Relaxed structures: Ga2TeS

In a sheet of Ga2TeS, one Ga atom in 16 (next to 1 Ga, 1 S and 2 Te) was replaced by Si or Ge. All runs used one cell of 32 atoms, in which the atoms and the in-plane lattice relaxed.

A sheet of Ga2TeS, relaxed in LDA (CP2K):
32
Lattice="7.6214 6.5155 0 -7.6214 6.5155 0 0 0 18.2856" pbc="T T F"
Te -5.716 7.57 6.562
Te -1.905 7.57 6.562
Te 1.905 7.57 6.562
Te 5.716 7.57 6.562
S -3.811 4.327 6.993
S 0 4.327 6.993
S 3.811 4.327 6.993
S 0 10.842 6.993
Ga -1.905 3.296 7.943
Ga 1.905 3.296 7.943
Ga -3.811 6.438 7.947
Ga 0 6.438 7.947
Ga 3.811 6.438 7.947
Ga -1.905 9.811 7.943
Ga 1.905 9.811 7.943
Ga 0 12.954 7.947
Ga 0 0.077 10.339
Ga -1.905 3.22 10.343
Ga 1.905 3.22 10.343
Ga -3.811 6.593 10.339
Ga 0 6.593 10.339
Ga 3.811 6.593 10.339
Ga -1.905 9.735 10.343
Ga 1.905 9.735 10.343
S 0 2.189 11.293
S -3.811 8.704 11.293
S 0 8.704 11.293
S 3.811 8.704 11.293
Te -5.716 5.461 11.723
Te -1.905 5.461 11.723
Te 1.905 5.461 11.723
Te 5.716 5.461 11.723

Si substituting for Ga (next to 1 Ga, 1 S and 2 Te) in a sheet of Ga2TeS, 1 in 16, relaxed in r2SCAN (our DFT code):
32
Lattice="7.7797 6.636 0 -7.7797 6.636 0 0 0 18.2856" pbc="T T F"
Te -5.848 7.728 6.529
Te 5.848 7.728 6.529
Te -1.942 7.719 6.598
Te 1.942 7.719 6.598
S -3.887 4.415 6.995
S 3.887 4.415 6.995
S 0 11.044 7.03
S 0 4.434 7.054
Ga -1.955 3.362 7.906
Ga 1.955 3.362 7.906
Ga -3.923 6.568 7.914
Ga 3.923 6.568 7.914
Ga -1.955 10.02 7.922
Ga 1.955 10.02 7.922
Ga 0 13.208 7.934
Ga 0 6.577 7.954
Ga -1.912 3.226 10.334
Ga 1.912 3.226 10.334
Ga -3.945 6.736 10.346
Ga 3.945 6.736 10.346
Ga 0 0.05 10.383
Si 0 6.749 10.397
Ga -2.033 9.901 10.35
Ga 2.033 9.901 10.35
S 0 8.782 11.209
S 0 2.217 11.312
S -3.941 8.873 11.324
S 3.941 8.873 11.324
Te -1.904 5.588 11.661
Te 1.904 5.588 11.661
Te -5.823 5.51 11.77
Te 5.823 5.51 11.77

Si substituting for Ga (next to 1 Ga, 1 S and 2 Te) in a sheet of Ga2TeS, 1 in 16, relaxed in PBEsol (our DFT code):
32
Lattice="7.7138 6.5858 0 -7.7138 6.5858 0 0 0 18.2856" pbc="T T F"
Te -5.801 7.669 6.515
Te 5.801 7.669 6.515
Te -1.926 7.662 6.59
Te 1.926 7.662 6.59
S -3.855 4.381 6.977
S 0 4.397 7.037
S 3.855 4.381 6.977
S 0 10.962 7.013
Ga -1.94 3.333 7.908
Ga 1.94 3.333 7.908
Ga -3.895 6.52 7.917
Ga 3.895 6.52 7.917
Ga -1.938 9.946 7.927
Ga 1.938 9.946 7.927
Ga 0 13.112 7.94
Ga 0 6.527 7.956
Ga -1.898 3.198 10.33
Ga 1.898 3.198 10.33
Ga -3.918 6.688 10.342
Ga 3.918 6.688 10.342
Ga -2.012 9.824 10.349
Ga 2.012 9.824 10.349
Ga 0 0.053 10.382
Si 0 6.695 10.389
S 0 8.721 11.229
S 0 2.203 11.334
S -3.906 8.807 11.346
S 3.906 8.807 11.346
Te -1.892 5.544 11.662
Te 1.892 5.544 11.662
Te -5.777 5.467 11.781
Te 5.777 5.467 11.781

Si substituting for Ga (next to 1 Ga, 1 S and 2 Te) in a sheet of Ga2TeS, 1 in 16, relaxed in LDA (CP2K):
32
Lattice="7.6591 6.5245 0 -7.6591 6.5245 0 0 0 18.2856" pbc="T T F"
Te -5.76 7.596 6.533
Te 5.76 7.596 6.533
Te -1.913 7.587 6.604
Te 1.913 7.587 6.604
S -3.827 4.337 6.989
S 3.827 4.337 6.989
S 0 4.357 7.048
S 0 10.858 7.026
Ga -1.925 3.304 7.921
Ga 1.925 3.304 7.921
Ga -3.867 6.457 7.928
Ga 3.867 6.457 7.928
Ga -1.925 9.852 7.937
Ga 1.925 9.852 7.937
Ga 0 6.469 7.97
Ga 0 12.99 7.954
Ga -1.884 3.171 10.319
Ga 1.884 3.171 10.319
Ga -3.888 6.623 10.329
Ga 3.888 6.623 10.329
Ga -1.996 9.731 10.335
Ga 1.996 9.731 10.335
Ga 0 0.054 10.371
Si 0 6.637 10.38
S 0 8.646 11.217
S 0 2.186 11.32
S -3.879 8.725 11.328
S 3.879 8.725 11.328
Te -1.883 5.494 11.653
Te 1.883 5.494 11.653
Te -5.736 5.417 11.763
Te 5.736 5.417 11.763

Ge substituting for Ga (next to 1 Ga, 1 S and 2 Te) in a sheet of Ga2TeS, 1 in 16, relaxed in r2SCAN (our DFT code):
32
Lattice="7.7968 6.6404 0 -7.7968 6.6404 0 0 0 18.2856" pbc="T T F"
Te -5.853 7.724 6.555
Te -1.978 7.741 6.564
Te 1.978 7.741 6.564
Te 5.853 7.724 6.555
S -3.897 4.417 6.999
S 0 4.405 7.032
S 3.897 4.417 6.999
S 0 11.058 7.019
Ga 0 6.579 7.826
Ga -1.967 3.366 7.922
Ga 1.967 3.366 7.922
Ga -3.919 6.562 7.926
Ga 3.919 6.562 7.926
Ga -1.952 10.034 7.928
Ga 1.952 10.034 7.928
Ga 0 13.213 7.941
Ge 0 6.716 10.346
Ga 0 0.062 10.379
Ga -1.935 3.234 10.352
Ga 1.935 3.234 10.352
Ga -3.925 6.732 10.355
Ga 3.925 6.732 10.355
Ga -1.996 9.913 10.359
Ga 1.996 9.913 10.359
S 0 2.221 11.301
S -3.919 8.871 11.308
S 0 8.853 11.256
S 3.919 8.871 11.308
Te -1.95 5.558 11.713
Te 1.95 5.558 11.713
Te -5.834 5.541 11.752
Te 5.834 5.541 11.752

Ge substituting for Ga (next to 1 Ga, 1 S and 2 Te) in a sheet of Ga2TeS, 1 in 16, relaxed in PBEsol (our DFT code):
32
Lattice="7.7304 6.5932 0 -7.7304 6.5932 0 0 0 18.2856" pbc="T T F"
Te -5.806 7.669 6.541
Te 5.806 7.669 6.541
Te -1.966 7.691 6.559
Te 1.966 7.691 6.559
S -3.864 4.385 6.981
S 0 4.368 7.015
S 3.864 4.385 6.981
S 0 10.98 7.002
Ga 0 6.533 7.825
Ga -1.953 3.337 7.924
Ga 1.953 3.337 7.924
Ga -3.892 6.516 7.931
Ga 3.892 6.516 7.931
Ga -1.936 9.966 7.934
Ga 1.936 9.966 7.934
Ga 0 13.121 7.946
Ga -1.919 3.206 10.348
Ga 1.919 3.206 10.348
Ge 0 6.669 10.335
Ga 0 0.06 10.379
Ga -3.899 6.686 10.352
Ga 3.899 6.686 10.352
Ga -1.979 9.844 10.359
Ga 1.979 9.844 10.359
S 0 2.206 11.323
S -3.886 8.81 11.331
S 0 8.793 11.273
S 3.886 8.81 11.331
Te -1.934 5.517 11.711
Te 1.934 5.517 11.711
Te -5.785 5.499 11.766
Te 5.785 5.499 11.766

Ge substituting for Ga (next to 1 Ga, 1 S and 2 Te) in a sheet of Ga2TeS, 1 in 16, relaxed in LDA (CP2K):
32
Lattice="7.6738 6.5315 0 -7.6738 6.5315 0 0 0 18.2856" pbc="T T F"
Te -5.765 7.598 6.555
Te -1.95 7.615 6.575
Te 1.95 7.615 6.575
Te 5.765 7.598 6.555
S -3.837 4.342 6.995
S 0 4.332 7.03
S 3.837 4.342 6.995
S 0 10.875 7.02
Ga -1.936 3.31 7.935
Ga 1.936 3.31 7.935
Ga -3.865 6.457 7.941
Ga 0 6.477 7.851
Ga 3.865 6.457 7.941
Ga -1.923 9.871 7.946
Ga 1.923 9.871 7.946
Ga 0 13 7.959
Ga -1.903 3.177 10.334
Ga 1.903 3.177 10.334
Ga -3.874 6.623 10.337
Ge 0 6.61 10.327
Ga 3.874 6.623 10.337
Ga -1.966 9.745 10.346
Ga 1.966 9.745 10.346
Ga 0 0.06 10.368
S 0 2.188 11.31
S -3.862 8.728 11.317
S 0 8.707 11.259
S 3.862 8.728 11.317
Te -1.922 5.469 11.694
Te 1.922 5.469 11.694
Te -5.744 5.445 11.75
Te 5.744 5.445 11.75
